Relaxed structures: SnBiSbTe4

Sheets with different numbers of (100) layers were taken from layered SnBiSbTe4, stacked as in the bulk. Indices refer to the conventional cell of the ordered crystal (C2/m). On the hexagonal axes of the simpler crystal in which Sb and Bi aren't told apart, (100) is of the type {0001}. Each sheet stands free in vacuum, and its atoms and in-plane lattice relaxed.

SnBiSbTe4 (C2/m), relaxed in rev-vdW-DF2 (Quantum ESPRESSO):
{"group": "C2/m", "cell": {"a": 27.83, "b": 4.407, "c": 7.645, "beta": 95.36}, "sites": [["Bi", "4i", 0.14, 0, 0.7138], ["Sb", "4i", 0.1406, 0.5, 0.2158], ["Sn", "2a", 0, 0, 0], ["Sn", "2d", 0, 0.5, 0.5], ["Te", "4i", 0.0674, 0.5, 0.8578], ["Te", "4i", 0.0681, 0, 0.3546], ["Te", "4i", 0.2014, 0, 0.0755], ["Te", "4i", 0.2015, 0.5, 0.5607]]}

SnBiSbTe4 (C2/m), relaxed in r2SCAN+rVV10 (VASP):
{"group": "C2/m", "cell": {"a": 28.29, "b": 4.377, "c": 7.596, "beta": 95.26}, "sites": [["Bi", "4i", 0.1373, 0, 0.7127], ["Sb", "4i", 0.1381, 0.5, 0.2158], ["Sn", "2a", 0, 0, 0], ["Sn", "2d", 0, 0.5, 0.5], ["Te", "4i", 0.0658, 0.5, 0.8572], ["Te", "4i", 0.0664, 0, 0.3546], ["Te", "4i", 0.1971, 0, 0.0757], ["Te", "4i", 0.1975, 0.5, 0.5583]]}

A sheet of SnBiSbTe4 (C2/m), 1 layer, relaxed in rev-vdW-DF2 (Quantum ESPRESSO):
14
Lattice="7.5867 0 0 0 4.3741 0 0 0 24.1869" pbc="T T F"
Te 7.516 0 6.495
Te 3.867 2.187 6.456
Bi 2.538 0 8.161
Sb 6.311 2.187 8.17
Te 5.061 0 10.199
Te 1.252 2.187 10.207
Sn 0 0 12.093
Sn 3.793 2.187 12.093
Te 2.525 0 13.988
Te 6.335 2.187 13.98
Bi 5.048 0 16.026
Sb 1.276 2.187 16.017
Te 0.071 0 17.692
Te 3.72 2.187 17.731

A sheet of SnBiSbTe4 (C2/m), 2 layers, relaxed in rev-vdW-DF2 (Quantum ESPRESSO):
28
Lattice="7.6136 0 0 0 4.3894 0 0 0 38.0778" pbc="T T F"
Te 3.886 2.195 6.445
Te 7.544 0 6.489
Bi 2.557 0 8.138
Sb 6.343 2.195 8.156
Te 5.078 0 10.18
Te 1.261 2.195 10.18
Sn 0.013 0 12.049
Sn 3.818 2.195 12.068
Te 6.363 2.195 13.937
Te 2.524 0 13.962
Bi 5.078 0 15.958
Sb 1.286 2.195 15.985
Te 0.056 0 17.675
Te 3.753 2.195 17.677
Te 2.565 0 20.4
Te 6.263 2.195 20.402
Sb 5.033 0 22.092
Bi 1.241 2.195 22.12
Te 7.57 0 24.14
Te 3.794 2.195 24.116
Sn 2.501 0 26.01
Sn 6.306 2.195 26.029
Te 5.057 0 27.897
Te 1.241 2.195 27.898
Sb 7.59 0 29.921
Bi 3.761 2.195 29.94
Te 2.432 0 31.632
Te 6.389 2.195 31.589

A sheet of SnBiSbTe4 (C2/m), 2 layers, relaxed in r2SCAN+rVV10 (VASP):
28
Lattice="7.5805 0 0 0 4.37 0 0 0 38.0778" pbc="T T F"
Te 3.871 2.185 6.413
Te 7.512 0 6.453
Bi 2.55 0 8.106
Sb 6.313 2.185 8.096
Te 5.062 0 10.126
Te 1.255 2.185 10.132
Sn 0.013 0 11.991
Sn 3.799 2.185 11.992
Te 6.332 2.185 13.848
Te 2.521 0 13.871
Bi 5.055 0 15.867
Sb 1.284 2.185 15.889
Te 0.07 0 17.554
Te 3.726 2.185 17.563
Te 2.565 0 20.515
Te 6.222 2.185 20.524
Sb 5.007 0 22.189
Bi 1.237 2.185 22.211
Te 7.54 0 24.23
Te 3.771 2.185 24.207
Sn 2.492 0 26.085
Sn 6.278 2.185 26.087
Te 5.037 0 27.946
Te 1.23 2.185 27.952
Sb 7.559 0 29.981
Bi 3.741 2.185 29.972
Te 6.36 2.185 31.625
Te 2.421 0 31.665
